Relaxed structures: KNbO3

In KNbO3, every K atom was replaced by Rb or Cs. Each began in the structure of KNbO3, and the atoms and the lattice relaxed within its symmetry.

RbNbO3 (R3m), held on the lattice of KNbO3, relaxed in r2SCAN:
{"group": "R3m", "cell": {"a": 5.68, "c": 6.985}, "sites": [["Nb", "3a", 0, 0, 0.4884], ["O", "9b", 0.0032, 0.5016, 0.0161], ["Rb", "3a", 0, 0, 0.0034]]}
